Relaxed structures: GeTiO4

In GeTiO4, every Ge atom was replaced by Si, Zr or W. Each began in the structure of GeTiO4, and the atoms and the lattice relaxed within its symmetry.

ZrTiO4 (P-4m2), held on the lattice of GeTiO4, relaxed in PBEsol (VASP):
{"group": "P-4m2", "cell": {"a": 3.298, "c": 5.353}, "sites": [["O", "2g", 0, 0.5, 0.1718], ["O", "2g", 0, 0.5, 0.7007], ["Ti", "1a", 0, 0, 0], ["Zr", "1c", 0.5, 0.5, 0.5]]}
